Relaxed structures: CrSSe

Biaxial strain was applied to CrSSe in the (0001) plane. Positive strain is tensile. The atoms and the rest of the lattice relaxed, so that the only stress is the imposed one.

CrSSe (P3m1), spin-polarized, unstable to distortion according to a learned potential, relaxed in rev-vdW-DF2 (VASP):
{"group": "P3m1", "cell": {"a": 3.382, "c": 5.563}, "sites": [["Cr", "1b", "1/3", "2/3", 0.9807], ["S", "1a", 0, 0, 0.757], ["Se", "1c", "2/3", "1/3", 0.2623]]}

CrSSe (P3m1), -1.5% biaxial strain in the (0001) plane, spin-polarized, relaxed in rev-vdW-DF2 (VASP):
{"group": "P3m1", "cell": {"a": 3.331, "c": 5.658}, "sites": [["Cr", "1b", "1/3", "2/3", 0.9807], ["S", "1a", 0, 0, 0.7568], ["Se", "1c", "2/3", "1/3", 0.2625]]}

CrSSe (P3m1), -3% biaxial strain in the (0001) plane, spin-polarized, relaxed in rev-vdW-DF2 (VASP):
{"group": "P3m1", "cell": {"a": 3.28, "c": 5.759}, "sites": [["Cr", "1b", "1/3", "2/3", 0.981], ["S", "1a", 0, 0, 0.7567], ["Se", "1c", "2/3", "1/3", 0.2623]]}

CrSSe (P3m1), -4.5% biaxial strain in the (0001) plane, spin-polarized, relaxed in rev-vdW-DF2 (VASP):
{"group": "P3m1", "cell": {"a": 3.229, "c": 5.872}, "sites": [["Cr", "1b", "1/3", "2/3", 0.9816], ["S", "1a", 0, 0, 0.7569], ["Se", "1c", "2/3", "1/3", 0.2616]]}

CrSSe (P3m1), -4.5% biaxial strain in the (0001) plane, other dimensions held, spin-polarized, relaxed in rev-vdW-DF2 (VASP):
{"group": "P3m1", "cell": {"a": 3.229, "c": 5.563}, "sites": [["Cr", "1b", "1/3", "2/3", 0.9816], ["S", "1a", 0, 0, 0.7464], ["Se", "1c", "2/3", "1/3", 0.272]]}
